Relaxed structures: PdAu2Cu2Zn2

Films of PdAu2Cu2Zn2 with (001) faces were cut to different thicknesses. Each has the bulk's composition, and bare surfaces. Indices refer to the conventional cell of the ordered crystal (C2/m). The in-plane lattice was held at the bulk's, and all atoms relaxed.

The (001) surface of PdAu2Cu2Zn2 (C2/m), 6.3 Å film, relaxed in r2SCAN:
7
Lattice="4.6678 0.0101 0 -1.4869 3.4061 0 0 0 18.2585" pbc="T T F"
Au 1.484 2.676 6.532
Cu 3.876 1.692 7.453
Zn 1.507 0.658 8.204
Pd 2.369 3.062 9.129
Zn 0.051 2.05 10.054
Cu 2.35 1.026 10.806
Au 0.073 0.032 11.726

The (001) surface of PdAu2Cu2Zn2 (C2/m), 6.3 Å film, relaxed in PBEsol:
7
Lattice="4.6444 0.0091 0 -1.4802 3.3907 0 0 0 18.2585" pbc="T T F"
Au 1.502 2.674 6.559
Cu 3.866 1.688 7.454
Zn 1.497 0.654 8.209
Pd 2.357 3.047 9.129
Zn 0.052 2.041 10.049
Cu 2.328 1.016 10.804
Au 0.047 0.021 11.699

The (001) surface of PdAu2Cu2Zn2 (C2/m), 12.5 Å film, relaxed in r2SCAN:
14
Lattice="4.6678 0.0101 0 -1.4869 3.4061 0 0 0 24.5332" pbc="T T F"
Au 1.547 2.703 6.542
Cu 3.921 1.712 7.422
Zn 1.525 0.666 8.221
Pd 2.39 3.071 9.101
Zn 0.005 2.03 10.021
Cu 2.277 0.994 10.808
Au 3.11 3.385 11.761
Au 0.817 2.384 12.772
Cu 3.137 1.369 13.725
Zn 0.741 0.323 14.512
Pd 1.537 2.698 15.433
Zn 3.888 1.698 16.313
Cu 1.493 0.652 17.112
Au 2.38 3.067 17.991

The (001) surface of PdAu2Cu2Zn2 (C2/m), 12.5 Å film, relaxed in PBEsol:
14
Lattice="4.6444 0.0091 0 -1.4802 3.3907 0 0 0 24.5332" pbc="T T F"
Au 1.558 2.699 6.592
Cu -0.734 1.698 7.456
Zn 1.52 0.664 8.25
Pd 2.378 3.057 9.132
Zn 0.013 2.024 10.043
Cu 2.272 0.992 10.834
Au 3.096 3.37 11.77
Au 0.81 2.372 12.763
Cu 3.115 1.36 13.7
Zn 0.729 0.318 14.491
Pd 1.528 2.685 15.401
Zn 3.866 1.688 16.283
Cu 1.476 0.644 17.077
Au 2.348 3.043 17.941

The (001) surface of PdAu2Cu2Zn2 (C2/m), 18.8 Å film, relaxed in r2SCAN:
21
Lattice="4.6678 0.0101 0 -1.4869 3.4061 0 0 0 30.8078" pbc="T T F"
Au 1.523 2.692 6.501
Cu 3.897 1.701 7.386
Zn 1.498 0.654 8.179
Pd 2.365 3.06 9.062
Zn -0.015 2.021 9.993
Cu 2.252 0.983 10.765
Au 3.091 3.377 11.728
Au 0.802 2.378 12.76
Cu 3.133 1.368 13.688
Zn 0.747 0.326 14.51
Pd 1.558 2.708 15.404
Zn 3.855 1.683 16.298
Cu 1.469 0.641 17.12
Au 2.313 3.037 18.047
Au 0.024 2.038 19.08
Cu 2.351 1.026 20.043
Zn 3.13 3.394 20.815
Pd 0.75 2.355 21.746
Zn 3.104 1.355 22.629
Cu 0.706 0.308 23.422
Au 1.593 2.723 24.307

The (001) surface of PdAu2Cu2Zn2 (C2/m), 18.8 Å film, relaxed in PBEsol:
21
Lattice="4.6444 0.0091 0 -1.4802 3.3907 0 0 0 30.8078" pbc="T T F"
Au 1.552 2.696 6.583
Cu 3.903 1.704 7.454
Zn 1.508 0.658 8.241
Pd 2.368 3.052 9.125
Zn 0.007 2.021 10.046
Cu 2.261 0.987 10.824
Au 3.089 3.367 11.769
Au 0.808 2.371 12.778
Cu 3.119 1.362 13.693
Zn 0.742 0.324 14.515
Pd 1.549 2.695 15.404
Zn 3.837 1.675 16.293
Cu 1.46 0.637 17.115
Au 2.291 3.019 18.03
Au 0.01 2.023 19.039
Cu 2.318 1.012 19.984
Zn 3.092 3.368 20.762
Pd 0.731 2.337 21.683
Zn 3.071 1.34 22.567
Cu 0.676 0.295 23.353
Au 1.547 2.694 24.225
